Relaxed structures: PdHF6

One point defect at a time was put into PdHF6: F vacancy (2-fold site); F vacancy (1-fold site). The perfect cell has 32 atoms. Its lattice was held, and the atoms relaxed.

A neutral F vacancy (2-fold site) in PdHF6 (C2/m), 32-atom cell, relaxed in r2SCAN+D3(BJ) (our DFT code):
31
Lattice="-5.0271 -4.1372 -4.4604 -5.0271 4.1372 -4.4604 4.9976 4.1372 -4.6247" pbc="T T T"
F -3.258 2.809 -10.123
F -3.258 5.465 -10.123
F -5.894 1.3 -9.962
Pd -2.594 4.137 -8.997
Pd -9.859 0 -8.859
Pd -5.025 0 -8.947
F -1.486 0 -8.144
F -4.409 4.137 -8.089
F 0.94 4.137 -7.973
F -4.171 1.311 -7.935
F -1.919 2.835 -7.851
F -1.919 5.44 -7.851
F 0.704 1.33 -7.838
F 0.704 6.944 -7.838
F -6.5 0 -7.661
H -4.644 4.137 -7.156
H 1.2 4.137 -6.829
H -1.258 0 -6.736
H -6.233 0 -6.615
F -5.224 -2.901 -5.756
F -0.992 0 -5.772
F -5.224 2.901 -5.756
F 1.472 4.137 -5.749
F -3.277 -1.32 -5.589
F -3.277 1.32 -5.589
F -0.867 2.837 -5.502
F -5.992 0 -5.406
Pd -2.534 0 -4.511
F 0.856 2.826 -3.474
F -1.761 -1.303 -3.418
F -1.761 1.303 -3.418

A neutral F vacancy (2-fold site) in PdHF6 (C2/m), 32-atom cell, relaxed in rVV10 (our DFT code):
31
Lattice="-4.9597 -4.1627 -4.4818 -4.9597 4.1627 -4.4818 5.0305 4.1627 -4.7593" pbc="T T T"
F -3.159 2.806 -10.254
F -3.159 5.519 -10.254
F -5.817 1.326 -10.068
Pd -4.902 0 -9.059
Pd -2.46 4.163 -9.12
Pd -9.763 0 -8.891
F -1.449 0 -8.203
F -4.294 4.163 -8.155
F 0.985 4.163 -8.13
F -4 1.331 -8.045
F 0.797 1.357 -7.971
F -1.753 2.833 -7.963
F -1.753 5.492 -7.963
F 0.797 6.969 -7.971
F -6.399 0 -7.731
H -4.503 4.163 -7.201
H 1.248 4.163 -6.992
H -1.203 0 -6.844
H -6.127 0 -6.68
F 1.538 4.163 -5.878
F -5.156 -2.905 -5.807
F -0.926 0 -5.846
F -5.156 2.905 -5.807
F -3.247 -1.344 -5.659
F -3.247 1.344 -5.659
F -0.857 2.836 -5.587
F -5.876 0 -5.441
Pd -2.486 0 -4.561
F 0.959 2.831 -3.564
F -1.701 -1.335 -3.451
F -1.701 1.335 -3.451

A neutral F vacancy (2-fold site) in PdHF6 (C2/m), 32-atom cell, relaxed in rev-vdW-DF2 (CP2K):
31
Lattice="-5.0435 -4.1942 -4.5047 -5.0435 4.1942 -4.5047 5.0724 4.1942 -4.7365" pbc="T T T"
F -3.234 2.84 -10.28
F -3.234 5.548 -10.28
F -5.929 1.318 -10.095
Pd -5.018 0 -9.085
Pd -2.545 4.194 -9.148
Pd -9.916 0 -8.921
F -1.469 0 -8.182
F -4.371 4.194 -8.202
F -4.118 1.329 -8.08
F 0.96 4.194 -8.139
F 0.758 1.357 -7.961
F -1.851 2.868 -7.988
F -1.851 5.52 -7.988
F 0.758 7.031 -7.961
F -6.497 0 -7.76
H -4.545 4.194 -7.236
H 1.211 4.194 -6.999
H -1.242 0 -6.845
H -6.222 0 -6.678
F 1.499 4.194 -5.88
F -5.211 -2.936 -5.808
F -0.978 0 -5.826
F -5.211 2.936 -5.808
F -3.294 -1.34 -5.665
F -3.294 1.34 -5.665
F -0.886 2.876 -5.59
F -5.991 0 -5.473
Pd -2.541 0 -4.569
F 0.926 2.865 -3.575
F -1.759 -1.327 -3.46
F -1.759 1.327 -3.46
